Relaxed structures: MgZr2N

Films of MgZr2N with (11-20) faces were cut to different thicknesses. Each has the bulk's composition, and bare surfaces. Indices refer to the conventional cell of the ordered crystal (R3m). The in-plane lattice was held at the bulk's, and all atoms relaxed.

MgZr2N (R3m), relaxed in PBEsol:
{"group": "R3m", "cell": {"a": 3.27, "c": 22.994}, "sites": [["Mg", "3a", 0, 0, 0.0001], ["N", "3a", 0, 0, 0.1674], ["Zr", "3a", 0, 0, 0.5527], ["Zr", "3a", 0, 0, 0.7813]]}

MgZr2N (R3m), relaxed in r2SCAN+rVV10:
{"group": "R3m", "cell": {"a": 3.286, "c": 23.153}, "sites": [["Mg", "3a", 0, 0, 0.0001], ["N", "3a", 0, 0, 0.8325], ["Zr", "3a", 0, 0, 0.219], ["Zr", "3a", 0, 0, 0.447]]}

The (11-20) surface of MgZr2N (R3m), 4.9 Å film, relaxed in r2SCAN:
12
Lattice="7.9638 0.0032 0 -1.3645 5.5395 0 0 0 16.2701" pbc="T T F"
Zr 2.423 1.736 6.548
Zr 5.07 0.145 6.568
Mg 7.288 2.706 6.556
N 3.134 3.675 6.628
Mg 7.911 0.064 8.135
N 3.762 0.975 8.135
Zr 4.589 3.09 8.135
Zr 1.591 4.323 8.135
N 3.134 3.675 9.642
Zr 5.07 0.145 9.702
Zr 2.423 1.736 9.722
Mg 7.288 2.706 9.714

The (11-20) surface of MgZr2N (R3m), 4.9 Å film, relaxed in PBEsol:
12
Lattice="7.8938 0 0 -1.3547 5.4996 0 0 0 16.2701" pbc="T T F"
Mg 7.213 2.718 6.538
Zr 5.032 0.142 6.593
Zr 2.41 1.704 6.567
N 3.098 3.645 6.631
Mg 7.846 0.07 8.135
N 3.722 0.947 8.135
Zr 4.547 3.051 8.135
Zr 1.58 4.285 8.135
N 3.098 3.645 9.639
Zr 5.032 0.142 9.677
Zr 2.41 1.704 9.703
Mg 7.213 2.718 9.732

The (11-20) surface of MgZr2N (R3m), 4.9 Å film, relaxed in r2SCAN+rVV10:
12
Lattice="7.9468 0.0038 0 -1.3611 5.5258 0 0 0 16.2701" pbc="T T F"
Zr 2.417 1.724 6.547
Mg 7.269 2.714 6.544
Zr 5.066 0.143 6.565
N 3.125 3.663 6.631
Mg 7.892 0.078 8.135
N 3.757 0.964 8.135
Zr 4.583 3.076 8.135
Zr 1.584 4.31 8.135
N 3.125 3.663 9.639
Zr 5.066 0.143 9.705
Zr 2.417 1.724 9.723
Mg 7.269 2.714 9.726

The (11-20) surface of MgZr2N (R3m), 6.5 Å film, relaxed in r2SCAN:
16
Lattice="7.9638 0.0032 0 -1.3645 5.5395 0 0 0 17.9052" pbc="T T F"
Zr 5.081 0.154 6.512
Zr 2.434 1.778 6.485
N 3.095 3.721 6.647
Mg 7.308 2.616 6.832
Mg 6.601 5.5 7.967
N 3.763 0.961 8.063
Zr 4.504 3.099 8.214
Zr 1.637 4.361 8.215
Zr 5.186 0.329 9.691
Zr 2.32 1.592 9.69
N 3.081 3.731 9.842
Mg 7.283 2.73 9.938
Mg 6.626 5.386 11.073
N 3.778 0.951 11.258
Zr 4.399 2.923 11.393
Zr 1.752 4.548 11.42

The (11-20) surface of MgZr2N (R3m), 6.5 Å film, relaxed in PBEsol:
16
Lattice="7.8938 0 0 -1.3547 5.4996 0 0 0 17.9052" pbc="T T F"
Zr 5.036 0.155 6.544
Zr 2.421 1.742 6.515
N 3.067 3.686 6.658
Mg 7.233 2.619 6.79
Mg 6.539 5.476 7.979
N 3.727 0.948 8.088
Zr 4.466 3.063 8.218
Zr 1.624 4.325 8.213
Zr 5.144 0.314 9.687
Zr 2.301 1.575 9.692
N 3.05 3.698 9.817
Mg 7.217 2.726 9.926
Mg 6.556 5.369 11.115
N 3.744 0.936 11.247
Zr 4.358 2.905 11.362
Zr 1.743 4.492 11.391

The (11-20) surface of MgZr2N (R3m), 6.5 Å film, relaxed in r2SCAN+rVV10:
16
Lattice="7.9468 0.0038 0 -1.3611 5.5258 0 0 0 17.9052" pbc="T T F"
Zr 5.074 0.153 6.513
Zr 2.427 1.767 6.486
N 3.089 3.708 6.651
Mg 7.29 2.621 6.818
Mg 6.586 5.495 7.974
N 3.756 0.957 8.066
Zr 4.498 3.088 8.214
Zr 1.632 4.349 8.215
Zr 5.179 0.325 9.691
Zr 2.313 1.586 9.69
N 3.076 3.719 9.839
Mg 7.266 2.732 9.931
Mg 6.609 5.384 11.087
N 3.77 0.945 11.254
Zr 4.394 2.915 11.393
Zr 1.747 4.53 11.419

The (11-20) surface of MgZr2N (R3m), 8.2 Å film, relaxed in r2SCAN:
20
Lattice="7.9638 0.0032 0 -1.3645 5.5395 0 0 0 19.5402" pbc="T T F"
Zr 5.085 0.158 6.525
Zr 2.427 1.749 6.491
N 3.116 3.701 6.628
Mg 7.303 2.622 6.685
N 3.765 0.958 8.096
Zr 1.623 4.352 8.145
Mg 6.586 5.539 8.133
Zr 4.531 3.076 8.162
Zr 5.146 0.318 9.77
Zr 2.363 1.57 9.77
Mg -0.683 2.788 9.77
N 3.082 3.713 9.77
N 3.765 0.958 11.444
Zr 4.531 3.076 11.378
Zr 1.623 4.352 11.395
Mg 6.586 5.539 11.408
Mg 7.303 2.622 12.856
N 3.116 3.701 12.912
Zr 5.085 0.158 13.016
Zr 2.427 1.749 13.049

The (11-20) surface of MgZr2N (R3m), 8.2 Å film, relaxed in PBEsol:
20
Lattice="7.8938 0 0 -1.3547 5.4996 0 0 0 19.5402" pbc="T T F"
Zr 2.412 1.719 6.525
Zr 5.042 0.157 6.562
N 3.085 3.667 6.642
Mg 7.229 2.632 6.667
Mg 7.879 0.009 8.137
N 3.727 0.945 8.114
Zr 4.492 3.046 8.174
Zr 1.61 4.317 8.155
Zr 5.095 0.31 9.77
Zr 2.348 1.553 9.77
Mg -0.671 2.758 9.77
N 3.051 3.681 9.77
Mg 7.879 0.009 11.403
N 3.727 0.945 11.426
Zr 4.492 3.046 11.366
Zr 1.61 4.317 11.385
Mg 7.229 2.632 12.874
N 3.085 3.667 12.898
Zr 5.042 0.157 12.978
Zr 2.412 1.719 13.015

The (11-20) surface of MgZr2N (R3m), 8.2 Å film, relaxed in r2SCAN+rVV10:
20
Lattice="7.9468 0.0038 0 -1.3611 5.5258 0 0 0 19.5402" pbc="T T F"
Zr 5.078 0.156 6.526
Zr 2.42 1.74 6.494
N 3.109 3.689 6.634
Mg 7.283 2.631 6.673
Mg 7.932 0.009 8.133
N 3.758 0.953 8.098
Zr 1.617 4.338 8.147
Zr 4.526 3.066 8.164
Zr 5.138 0.315 9.77
Zr 2.357 1.564 9.77
Mg -0.681 2.781 9.77
N 3.077 3.702 9.77
Mg 7.932 0.009 11.407
N 3.758 0.953 11.443
Zr 4.526 3.066 11.376
Zr 1.617 4.338 11.393
Mg 7.283 2.631 12.867
N 3.109 3.689 12.906
Zr 5.078 0.156 13.014
Zr 2.42 1.74 13.046

The (11-20) surface of MgZr2N (R3m), 9.8 Å film, relaxed in r2SCAN:
24
Lattice="7.9638 0.0032 0 -1.3645 5.5395 0 0 0 21.1753" pbc="T T F"
Zr 5.087 0.161 6.523
Zr 2.439 1.765 6.493
N 3.12 3.713 6.648
Mg 7.319 2.59 6.8
N 3.771 0.961 8.082
Mg 6.595 5.516 8.118
Zr 4.539 3.083 8.189
Zr 1.614 4.358 8.165
Zr 5.148 0.324 9.733
Zr 2.339 1.582 9.719
N 3.068 3.726 9.78
Mg 7.279 2.737 9.911
Mg 6.597 5.507 11.264
N 3.75 0.956 11.396
Zr 4.466 3.093 11.443
Zr 1.657 4.351 11.456
Zr 5.221 0.313 12.986
Zr 2.296 1.589 13.01
Mg 7.277 2.746 13.058
N 3.088 3.731 13.093
Mg 6.637 5.36 14.375
N 3.802 0.943 14.527
Zr 4.405 2.931 14.652
Zr 1.757 4.535 14.682

The (11-20) surface of MgZr2N (R3m), 9.8 Å film, relaxed in PBEsol:
24
Lattice="7.8938 0 0 -1.3547 5.4996 0 0 0 21.1753" pbc="T T F"
Zr 2.424 1.731 6.535
Zr 5.043 0.16 6.567
N 3.087 3.677 6.673
Mg 7.242 2.602 6.778
N 3.732 0.947 8.111
Mg 6.531 5.493 8.122
Zr 4.5 3.051 8.206
Zr 1.599 4.325 8.18
Zr 5.103 0.312 9.735
Zr 2.325 1.568 9.726
N 3.04 3.693 9.786
Mg 7.221 2.712 9.911
Mg 6.544 5.462 11.264
N 3.717 0.943 11.39
Zr 4.425 3.062 11.44
Zr 1.647 4.317 11.449
Zr 5.177 0.302 12.969
Zr 2.276 1.575 12.995
Mg 7.208 2.743 13.053
N 3.055 3.697 13.065
Mg 6.564 5.352 14.397
N 3.764 0.927 14.503
Zr 4.365 2.91 14.608
Zr 1.747 4.48 14.64

The (11-20) surface of MgZr2N (R3m), 9.8 Å film, relaxed in r2SCAN+rVV10:
24
Lattice="7.9468 0.0038 0 -1.3611 5.5258 0 0 0 21.1753" pbc="T T F"
Zr 5.08 0.16 6.527
Zr 2.431 1.755 6.498
N 3.113 3.701 6.655
Mg 7.3 2.598 6.789
N 3.763 0.957 8.085
Mg 6.579 5.512 8.12
Zr 4.534 3.073 8.194
Zr 1.608 4.346 8.17
Zr 5.14 0.321 9.735
Zr 2.333 1.575 9.722
N 3.063 3.714 9.78
Mg 7.265 2.731 9.908
Mg 6.585 5.494 11.267
N 3.743 0.951 11.395
Zr 4.46 3.084 11.441
Zr 1.653 4.338 11.454
Zr 5.214 0.31 12.982
Zr 2.289 1.583 13.005
Mg 7.26 2.75 13.055
N 3.083 3.72 13.09
Mg 6.619 5.361 14.387
N 3.794 0.938 14.52
Zr 4.399 2.923 14.648
Zr 1.75 4.518 14.677
